Relaxed structures: ScZrRuIr

In ScZrRuIr, a fraction x of the Zr atoms was replaced by Hf. Every composition used one cell of 12 atoms with 3 of these sites, and the atoms and the lattice relaxed.

ScZrRuIr (Imm2), relaxed in r2SCAN (our DFT code):
{"group": "Imm2", "cell": {"a": 4.58, "b": 4.584, "c": 6.471}, "sites": [["Ir", "2b", 0, 0.5, 0.7501], ["Ru", "2b", 0, 0.5, 0.2499], ["Sc", "2a", 0, 0, 0], ["Zr", "2a", 0, 0, 0.5]]}

ScZrRuIr (Imm2), relaxed in PBEsol (our DFT code):
{"group": "Imm2", "cell": {"a": 4.544, "b": 4.547, "c": 6.419}, "sites": [["Ir", "2b", 0, 0.5, 0.7501], ["Ru", "2b", 0, 0.5, 0.2499], ["Sc", "2a", 0, 0, 0], ["Zr", "2a", 0, 0, 0.5]]}

ScZrRuIr (Imm2), relaxed in MS-B86bl (VASP):
{"group": "Imm2", "cell": {"a": 4.583, "b": 4.587, "c": 6.473}, "sites": [["Ir", "2b", 0, 0.5, 0.2499], ["Ru", "2b", 0, 0.5, 0.7501], ["Sc", "2a", 0, 0, 0], ["Zr", "2a", 0, 0, 0.5]]}

ScZrRuIr (Imm2), relaxed in r2SCAN+SOC (our DFT code):
{"group": "Imm2", "cell": {"a": 4.582, "b": 4.584, "c": 6.471}, "sites": [["Ir", "2b", 0, 0.5, 0.2499], ["Ru", "2b", 0, 0.5, 0.7501], ["Sc", "2a", 0, 0, 0], ["Zr", "2a", 0, 0, 0.5]]}

ScZrRuIr (Imm2), relaxed in HSE06 (our DFT code):
{"group": "Imm2", "cell": {"a": 4.57, "b": 4.571, "c": 6.454}, "sites": [["Ir", "2b", 0, 0.5, 0.75], ["Ru", "2b", 0, 0.5, 0.2501], ["Sc", "2a", 0, 0, 0], ["Zr", "2a", 0, 0, 0.5]]}

Sc3HfZr2Ru3Ir3 (Imm2), relaxed in PBEsol (our DFT code):
{"group": "Imm2", "cell": {"a": 4.541, "b": 13.615, "c": 6.41}, "sites": [["Hf", "2b", 0, 0.5, 0.5002], ["Ir", "2a", 0, 0, 0.7515], ["Ir", "4d", 0, 0.3339, 0.7491], ["Ru", "2a", 0, 0, 0.2494], ["Ru", "4d", 0, 0.3337, 0.2504], ["Sc", "2b", 0, 0.5, 0.0003], ["Sc", "4d", 0, 0.1662, 0.9999], ["Zr", "4d", 0, 0.1667, 0.4999]]}

Sc3HfZr2Ru3Ir3 (Imm2), relaxed in MS-B86bl (VASP):
{"group": "Imm2", "cell": {"a": 4.577, "b": 13.721, "c": 6.459}, "sites": [["Hf", "2b", 0, 0.5, 0.5001], ["Ir", "2a", 0, 0, 0.7522], ["Ir", "4d", 0, 0.3342, 0.7488], ["Ru", "2a", 0, 0, 0.2485], ["Ru", "4d", 0, 0.3339, 0.2509], ["Sc", "2b", 0, 0.5, 0.0003], ["Sc", "4d", 0, 0.1663, 0.9999], ["Zr", "4d", 0, 0.1666, 0.4999]]}

Sc3HfZr2Ru3Ir3 (Imm2), relaxed in r2SCAN+SOC (our DFT code):
{"group": "Imm2", "cell": {"a": 4.576, "b": 13.723, "c": 6.46}, "sites": [["Hf", "2a", 0, 0, 0.4999], ["Ir", "2b", 0, 0.5, 0.2481], ["Ir", "4d", 0, 0.166, 0.2511], ["Ru", "2b", 0, 0.5, 0.7509], ["Ru", "4d", 0, 0.1662, 0.7494], ["Sc", "2a", 0, 0, 0.9998], ["Sc", "4d", 0, 0.3339, 0.0001], ["Zr", "4d", 0, 0.3333, 0.5001]]}

Sc3HfZr2Ru3Ir3 (Imm2), relaxed in HSE06 (our DFT code):
{"group": "Imm2", "cell": {"a": 4.565, "b": 13.7, "c": 6.448}, "sites": [["Hf", "2b", 0, 0.5, 0.5001], ["Ir", "2a", 0, 0, 0.751], ["Ir", "4d", 0, 0.3337, 0.7494], ["Ru", "2a", 0, 0, 0.2496], ["Ru", "4d", 0, 0.3335, 0.2503], ["Sc", "2b", 0, 0.5, 0.0002], ["Sc", "4d", 0, 0.1662, 0.9999], ["Zr", "4d", 0, 0.1668, 0.4999]]}

Sc3Hf2ZrRu3Ir3 (Imm2), relaxed in PBEsol (our DFT code):
{"group": "Imm2", "cell": {"a": 4.535, "b": 13.597, "c": 6.401}, "sites": [["Hf", "4d", 0, 0.3334, 0.5001], ["Ir", "2b", 0, 0.5, 0.7484], ["Ir", "4d", 0, 0.1672, 0.7507], ["Ru", "2b", 0, 0.5, 0.2507], ["Ru", "4d", 0, 0.167, 0.2498], ["Sc", "2a", 0, 0, 0.9997], ["Sc", "4d", 0, 0.3329, 0.0001], ["Zr", "2a", 0, 0, 0.4998]]}

Sc3Hf2ZrRu3Ir3 (Imm2), relaxed in HSE06 (our DFT code):
{"group": "Imm2", "cell": {"a": 4.56, "b": 13.685, "c": 6.442}, "sites": [["Hf", "4d", 0, 0.3334, 0.5001], ["Ir", "2b", 0, 0.5, 0.749], ["Ir", "4d", 0, 0.167, 0.7505], ["Ru", "2b", 0, 0.5, 0.2504], ["Ru", "4d", 0, 0.1668, 0.2498], ["Sc", "2a", 0, 0, 0.9998], ["Sc", "4d", 0, 0.3329, 0.0001], ["Zr", "2a", 0, 0, 0.4998]]}

ScHfRuIr (Imm2), relaxed in r2SCAN (our DFT code):
{"group": "Imm2", "cell": {"a": 4.56, "b": 4.561, "c": 6.438}, "sites": [["Hf", "2a", 0, 0, 0.5], ["Ir", "2b", 0, 0.5, 0.25], ["Ru", "2b", 0, 0.5, 0.7501], ["Sc", "2a", 0, 0, 0]]}

ScHfRuIr (Imm2), relaxed in PBEsol (our DFT code):
{"group": "Imm2", "cell": {"a": 4.526, "b": 4.53, "c": 6.393}, "sites": [["Hf", "2a", 0, 0, 0.5], ["Ir", "2b", 0, 0.5, 0.75], ["Ru", "2b", 0, 0.5, 0.2499], ["Sc", "2a", 0, 0, 0]]}

ScHfRuIr (started in Imm2), relaxed in r2SCAN+SOC (our DFT code):
{"group": "I-4m2", "cell": {"a": 4.559, "c": 6.437}, "sites": [["Hf", "2a", 0, 0, 0], ["Ir", "2d", 0, 0.5, 0.75], ["Ru", "2c", 0, 0.5, 0.25], ["Sc", "2b", 0, 0, 0.5]]}

ScHfRuIr (Imm2), relaxed in HSE06 (our DFT code):
{"group": "Imm2", "cell": {"a": 4.555, "b": 4.556, "c": 6.436}, "sites": [["Hf", "2a", 0, 0, 0.5], ["Ir", "2b", 0, 0.5, 0.75], ["Ru", "2b", 0, 0.5, 0.25], ["Sc", "2a", 0, 0, 0]]}
